Relaxed structures: SrCa2Au

Films of SrCa2Au with (110) faces were cut to different thicknesses. Each has the bulk's composition, and bare surfaces. Indices refer to the conventional cell of the ordered crystal (P4mm). The in-plane lattice was held at the bulk's, and all atoms relaxed.

The (110) surface of SrCa2Au (P4mm), 5.3 Å film, relaxed in r2SCAN:
8
Lattice="9.7079 0 0 0 5.3724 0 0 0 15.6522" pbc="T T F"
Sr 0.03 2.686 6.375
Ca 3.188 0 6.517
Ca 6.066 2.686 6.529
Au 7.789 0 6.779
Au 7.789 2.686 8.873
Ca 6.066 0 9.123
Ca 3.188 2.686 9.135
Sr 0.03 0 9.278

The (110) surface of SrCa2Au (P4mm), 5.3 Å film, relaxed in PBEsol:
8
Lattice="9.4969 0 0 0 5.3045 0 0 0 15.6522" pbc="T T F"
Sr 0.045 2.652 6.381
Ca 3.117 0 6.543
Ca 5.917 2.652 6.519
Au 7.623 0 6.818
Au 7.623 2.652 8.834
Ca 5.917 0 9.133
Ca 3.117 2.652 9.109
Sr 0.045 0 9.271

The (110) surface of SrCa2Au (P4mm), 8.0 Å film, relaxed in r2SCAN:
12
Lattice="9.7079 0 0 0 5.3724 0 0 0 18.3043" pbc="T T F"
Sr 9.694 2.686 6.336
Ca 3.239 0 6.459
Au 7.731 0 6.697
Ca 6.11 2.686 6.683
Sr 0.016 0 9.152
Ca 6.094 0 9.152
Ca 3.098 2.686 9.152
Au 7.875 2.686 9.152
Au 7.731 0 11.607
Ca 6.11 2.686 11.622
Ca 3.239 0 11.845
Sr 9.694 2.686 11.968

The (110) surface of SrCa2Au (P4mm), 8.0 Å film, relaxed in PBEsol:
12
Lattice="9.4969 0 0 0 5.3045 0 0 0 18.3043" pbc="T T F"
Sr 9.491 2.652 6.373
Ca 3.168 0 6.506
Au 7.567 0 6.734
Ca 5.965 2.652 6.693
Sr 0.042 0 9.152
Ca 5.937 0 9.152
Ca 3.027 2.652 9.152
Au 7.706 2.652 9.152
Au 7.567 0 11.571
Ca 5.965 2.652 11.611
Ca 3.168 0 11.798
Sr 9.491 2.652 11.932

The (110) surface of SrCa2Au (P4mm), 10.6 Å film, relaxed in r2SCAN:
16
Lattice="9.7079 0 0 0 5.3724 0 0 0 20.9565" pbc="T T F"
Sr 9.684 2.686 6.298
Ca 3.255 0 6.474
Ca 6.101 2.686 6.635
Au 7.696 0 6.69
Sr 9.698 0 9.118
Ca 3.14 2.686 9.123
Au 7.838 2.686 9.076
Ca 6.148 0 9.226
Ca 6.148 2.686 11.73
Ca 3.14 0 11.833
Sr 9.698 2.686 11.838
Au 7.838 0 11.881
Ca 6.101 0 14.321
Au 7.696 2.686 14.267
Ca 3.255 2.686 14.483
Sr 9.684 0 14.658

The (110) surface of SrCa2Au (P4mm), 10.6 Å film, relaxed in PBEsol:
16
Lattice="9.4969 0 0 0 5.3045 0 0 0 20.9565" pbc="T T F"
Sr 9.482 2.652 6.347
Ca 3.184 0 6.547
Ca 5.953 2.652 6.646
Au 7.529 0 6.738
Sr 0.01 0 9.14
Ca 3.072 2.652 9.145
Au 7.67 2.652 9.067
Ca 6 0 9.241
Ca 6 2.652 11.715
Ca 3.072 0 11.812
Sr 0.01 2.652 11.817
Au 7.67 0 11.889
Au 7.529 2.652 14.219
Ca 5.953 0 14.311
Ca 3.184 2.652 14.41
Sr 9.482 0 14.61
